Relaxed structures: Ca2PtPd

In Ca2PtPd, every Ca atom was replaced by Sr, La or Lu. Each began in the structure of Ca2PtPd, and the atoms and the lattice relaxed within its symmetry.

Ca2PtPd (Fm-3m), relaxed in LDA (GPAW):
{"group": "Fm-3m", "cell": {"a": 6.805}, "sites": [["Ca", "8c", 0.25, 0.25, 0.25], ["Pd", "4a", 0, 0, 0], ["Pt", "4b", 0, 0, 0.5]]}

Ca2PtPd (Fm-3m), relaxed in OFR2 (VASP):
{"group": "Fm-3m", "cell": {"a": 6.906}, "sites": [["Ca", "8c", 0.25, 0.25, 0.25], ["Pd", "4a", 0, 0, 0], ["Pt", "4b", 0, 0, 0.5]]}

Sr2PtPd (Fm-3m), relaxed in r2SCAN (VASP):
{"group": "Fm-3m", "cell": {"a": 7.361}, "sites": [["Pd", "4a", 0, 0, 0], ["Pt", "4b", 0, 0, 0.5], ["Sr", "8c", 0.25, 0.25, 0.25]]}

Sr2PtPd (Fm-3m), relaxed in PBEsol (VASP):
{"group": "Fm-3m", "cell": {"a": 7.263}, "sites": [["Pd", "4a", 0, 0, 0], ["Pt", "4b", 0, 0, 0.5], ["Sr", "8c", 0.25, 0.25, 0.25]]}

Sr2PtPd (Fm-3m), relaxed in LDA (GPAW):
{"group": "Fm-3m", "cell": {"a": 7.17}, "sites": [["Pd", "4a", 0, 0, 0], ["Pt", "4b", 0, 0, 0.5], ["Sr", "8c", 0.25, 0.25, 0.25]]}

Sr2PtPd (Fm-3m), relaxed in OFR2 (VASP):
{"group": "Fm-3m", "cell": {"a": 7.296}, "sites": [["Pd", "4a", 0, 0, 0], ["Pt", "4b", 0, 0, 0.5], ["Sr", "8c", 0.25, 0.25, 0.25]]}

La2PtPd (Fm-3m), unstable to distortion according to a learned potential, relaxed in PBEsol (VASP):
{"group": "Fm-3m", "cell": {"a": 7.212}, "sites": [["La", "8c", 0.25, 0.25, 0.25], ["Pd", "4a", 0, 0, 0], ["Pt", "4b", 0, 0, 0.5]]}

La2PtPd (Fm-3m), unstable to distortion according to a learned potential, relaxed in OFR2 (VASP):
{"group": "Fm-3m", "cell": {"a": 7.242}, "sites": [["La", "8c", 0.25, 0.25, 0.25], ["Pd", "4a", 0, 0, 0], ["Pt", "4b", 0, 0, 0.5]]}

Lu2PtPd (Fm-3m), relaxed in r2SCAN (VASP):
{"group": "Fm-3m", "cell": {"a": 6.828}, "sites": [["Lu", "8c", 0.25, 0.25, 0.25], ["Pd", "4a", 0, 0, 0], ["Pt", "4b", 0, 0, 0.5]]}

Lu2PtPd (Fm-3m), relaxed in PBEsol (VASP):
{"group": "Fm-3m", "cell": {"a": 6.773}, "sites": [["Lu", "8c", 0.25, 0.25, 0.25], ["Pd", "4a", 0, 0, 0], ["Pt", "4b", 0, 0, 0.5]]}

Lu2PtPd (Fm-3m), relaxed in LDA (GPAW):
{"group": "Fm-3m", "cell": {"a": 6.699}, "sites": [["Lu", "8c", 0.25, 0.25, 0.25], ["Pd", "4a", 0, 0, 0], ["Pt", "4b", 0, 0, 0.5]]}

Lu2PtPd (Fm-3m), relaxed in OFR2 (VASP):
{"group": "Fm-3m", "cell": {"a": 6.777}, "sites": [["Lu", "8c", 0.25, 0.25, 0.25], ["Pd", "4a", 0, 0, 0], ["Pt", "4b", 0, 0, 0.5]]}

Sr2PtPd (Fm-3m), held on the lattice of Ca2PtPd, relaxed in r2SCAN (VASP):
{"group": "Fm-3m", "cell": {"a": 6.967}, "sites": [["Pd", "4a", 0, 0, 0], ["Pt", "4b", 0, 0, 0.5], ["Sr", "8c", 0.25, 0.25, 0.25]]}

Sr2PtPd (Fm-3m), held on the lattice of Ca2PtPd, relaxed in PBEsol (VASP):
{"group": "Fm-3m", "cell": {"a": 6.89}, "sites": [["Pd", "4a", 0, 0, 0], ["Pt", "4b", 0, 0, 0.5], ["Sr", "8c", 0.25, 0.25, 0.25]]}

Sr2PtPd (Fm-3m), held on the lattice of Ca2PtPd, relaxed in LDA (GPAW):
{"group": "Fm-3m", "cell": {"a": 6.805}, "sites": [["Pd", "4a", 0, 0, 0], ["Pt", "4b", 0, 0, 0.5], ["Sr", "8c", 0.25, 0.25, 0.25]]}

Sr2PtPd (Fm-3m), held on the lattice of Ca2PtPd, relaxed in OFR2 (VASP):
{"group": "Fm-3m", "cell": {"a": 6.906}, "sites": [["Pd", "4a", 0, 0, 0], ["Pt", "4b", 0, 0, 0.5], ["Sr", "8c", 0.25, 0.25, 0.25]]}
